Relaxed structures: MgHfNiZn

In MgHfNiZn, one Mg atom in 8 was replaced by Cd or In. All runs used one cell of 32 atoms, in which the atoms and the lattice relaxed.

MgHfNiZn (F-43m), relaxed in BEEF-vdW (VASP):
{"group": "F-43m", "cell": {"a": 6.384}, "sites": [["Hf", "4b", 0, 0, 0.5], ["Mg", "4a", 0, 0, 0], ["Ni", "4d", 0.25, 0.25, 0.75], ["Zn", "4c", 0.25, 0.25, 0.25]]}

MgHfNiZn (F-43m), relaxed in r2SCAN+SOC (our DFT code):
{"group": "F-43m", "cell": {"a": 6.308}, "sites": [["Hf", "4b", 0, 0, 0.5], ["Mg", "4a", 0, 0, 0], ["Ni", "4d", 0.25, 0.25, 0.75], ["Zn", "4c", 0.25, 0.25, 0.25]]}

MgHfNiZn (F-43m), relaxed in HSE06 (our DFT code):
{"group": "F-43m", "cell": {"a": 6.342}, "sites": [["Hf", "4b", 0, 0, 0.5], ["Mg", "4a", 0, 0, 0], ["Ni", "4d", 0.25, 0.25, 0.75], ["Zn", "4c", 0.25, 0.25, 0.25]]}

Cd substituting for Mg in MgHfNiZn (F-43m), 1 in 8, relaxed in r2SCAN (our DFT code):
{"group": "F-43m", "cell": {"a": 12.626}, "sites": [["Cd", "4a", 0, 0, 0], ["Hf", "4c", 0.25, 0.25, 0.25], ["Hf", "4d", 0.25, 0.25, 0.75], ["Hf", "24f", 0, 0, 0.2499], ["Mg", "4b", 0, 0, 0.5], ["Mg", "24g", 0.0002, 0.25, 0.25], ["Ni", "16e", 0.1248, 0.1248, 0.6248], ["Ni", "16e", 0.1272, 0.1272, 0.1272], ["Zn", "16e", 0.1251, 0.1251, 0.3749], ["Zn", "16e", 0.1259, 0.1259, 0.8741]]}

Cd substituting for Mg in MgHfNiZn (F-43m), 1 in 8, relaxed in PBEsol (our DFT code):
{"group": "F-43m", "cell": {"a": 12.565}, "sites": [["Cd", "4a", 0, 0, 0], ["Hf", "4c", 0.25, 0.25, 0.25], ["Hf", "4d", 0.25, 0.25, 0.75], ["Hf", "24f", 0, 0, 0.2498], ["Mg", "4b", 0, 0, 0.5], ["Mg", "24g", 0.0002, 0.25, 0.25], ["Ni", "16e", 0.1247, 0.1247, 0.6247], ["Ni", "16e", 0.127, 0.127, 0.127], ["Zn", "16e", 0.1251, 0.1251, 0.3749], ["Zn", "16e", 0.1258, 0.1258, 0.8742]]}

Cd substituting for Mg in MgHfNiZn (F-43m), 1 in 8, relaxed in BEEF-vdW (VASP):
{"group": "F-43m", "cell": {"a": 12.78}, "sites": [["Cd", "4a", 0, 0, 0], ["Hf", "4c", 0.25, 0.25, 0.25], ["Hf", "4d", 0.25, 0.25, 0.75], ["Hf", "24f", 0, 0, 0.2499], ["Mg", "4b", 0, 0, 0.5], ["Mg", "24g", 0.0002, 0.25, 0.25], ["Ni", "16e", 0.1247, 0.1247, 0.6247], ["Ni", "16e", 0.1276, 0.1276, 0.1276], ["Zn", "16e", 0.125, 0.125, 0.375], ["Zn", "16e", 0.1262, 0.1262, 0.8738]]}

Cd substituting for Mg in MgHfNiZn (F-43m), 1 in 8, relaxed in r2SCAN+SOC (our DFT code):
{"group": "F-43m", "cell": {"a": 12.62}, "sites": [["Cd", "4a", 0, 0, 0], ["Hf", "4c", 0.25, 0.25, 0.25], ["Hf", "4d", 0.25, 0.25, 0.75], ["Hf", "24f", 0, 0, 0.2499], ["Mg", "4b", 0, 0, 0.5], ["Mg", "24g", 0.0002, 0.25, 0.25], ["Ni", "16e", 0.1248, 0.1248, 0.6248], ["Ni", "16e", 0.1272, 0.1272, 0.1272], ["Zn", "16e", 0.1251, 0.1251, 0.3749], ["Zn", "16e", 0.1259, 0.1259, 0.8741]]}

Cd substituting for Mg in MgHfNiZn (F-43m), 1 in 8, relaxed in HSE06 (our DFT code):
{"group": "F-43m", "cell": {"a": 12.69}, "sites": [["Cd", "4a", 0, 0, 0], ["Hf", "4c", 0.25, 0.25, 0.25], ["Hf", "4d", 0.25, 0.25, 0.75], ["Hf", "24f", 0, 0, 0.2501], ["Mg", "4b", 0, 0, 0.5], ["Mg", "24g", 0.0002, 0.25, 0.25], ["Ni", "16e", 0.1249, 0.1249, 0.6249], ["Ni", "16e", 0.1274, 0.1274, 0.1274], ["Zn", "16e", 0.1252, 0.1252, 0.3748], ["Zn", "16e", 0.1258, 0.1258, 0.8742]]}

In substituting for Mg in MgHfNiZn (F-43m), 1 in 8, relaxed in r2SCAN (our DFT code):
{"group": "F-43m", "cell": {"a": 12.632}, "sites": [["Hf", "4c", 0.25, 0.25, 0.25], ["Hf", "4d", 0.25, 0.25, 0.75], ["Hf", "24f", 0, 0, 0.25], ["In", "4a", 0, 0, 0], ["Mg", "4b", 0, 0, 0.5], ["Mg", "24g", 0.0006, 0.25, 0.25], ["Ni", "16e", 0.1248, 0.1248, 0.6248], ["Ni", "16e", 0.1261, 0.1261, 0.1261], ["Zn", "16e", 0.1249, 0.1249, 0.3751], ["Zn", "16e", 0.1273, 0.1273, 0.8727]]}

In substituting for Mg in MgHfNiZn (F-43m), 1 in 8, relaxed in PBEsol (our DFT code):
{"group": "F-43m", "cell": {"a": 12.572}, "sites": [["Hf", "4c", 0.25, 0.25, 0.25], ["Hf", "4d", 0.25, 0.25, 0.75], ["Hf", "24f", 0, 0, 0.2498], ["In", "4a", 0, 0, 0], ["Mg", "4b", 0, 0, 0.5], ["Mg", "24g", 0.0006, 0.25, 0.25], ["Ni", "16e", 0.1247, 0.1247, 0.6247], ["Ni", "16e", 0.126, 0.126, 0.126], ["Zn", "16e", 0.1248, 0.1248, 0.3752], ["Zn", "16e", 0.1273, 0.1273, 0.8727]]}

In substituting for Mg in MgHfNiZn (F-43m), 1 in 8, relaxed in BEEF-vdW (VASP):
{"group": "F-43m", "cell": {"a": 12.785}, "sites": [["Hf", "4c", 0.25, 0.25, 0.25], ["Hf", "4d", 0.25, 0.25, 0.75], ["Hf", "24f", 0, 0, 0.2498], ["In", "4a", 0, 0, 0], ["Mg", "4b", 0, 0, 0.5], ["Mg", "24g", 0.0007, 0.25, 0.25], ["Ni", "16e", 0.1247, 0.1247, 0.6247], ["Ni", "16e", 0.1265, 0.1265, 0.1265], ["Zn", "16e", 0.1249, 0.1249, 0.3751], ["Zn", "16e", 0.1276, 0.1276, 0.8724]]}

In substituting for Mg in MgHfNiZn (F-43m), 1 in 8, relaxed in r2SCAN+SOC (our DFT code):
{"group": "F-43m", "cell": {"a": 12.626}, "sites": [["Hf", "4c", 0.25, 0.25, 0.25], ["Hf", "4d", 0.25, 0.25, 0.75], ["Hf", "24f", 0, 0, 0.2499], ["In", "4a", 0, 0, 0], ["Mg", "4b", 0, 0, 0.5], ["Mg", "24g", 0.0006, 0.25, 0.25], ["Ni", "16e", 0.1248, 0.1248, 0.6248], ["Ni", "16e", 0.1261, 0.1261, 0.1261], ["Zn", "16e", 0.1249, 0.1249, 0.3751], ["Zn", "16e", 0.1273, 0.1273, 0.8727]]}

In substituting for Mg in MgHfNiZn (F-43m), 1 in 8, relaxed in HSE06 (our DFT code):
{"group": "F-43m", "cell": {"a": 12.693}, "sites": [["Hf", "4c", 0.25, 0.25, 0.25], ["Hf", "4d", 0.25, 0.25, 0.75], ["Hf", "24f", 0, 0, 0.25], ["In", "4a", 0, 0, 0], ["Mg", "4b", 0, 0, 0.5], ["Mg", "24g", 0.0006, 0.25, 0.25], ["Ni", "16e", 0.1248, 0.1248, 0.6248], ["Ni", "16e", 0.126, 0.126, 0.126], ["Zn", "16e", 0.1249, 0.1249, 0.3751], ["Zn", "16e", 0.1272, 0.1272, 0.8728]]}
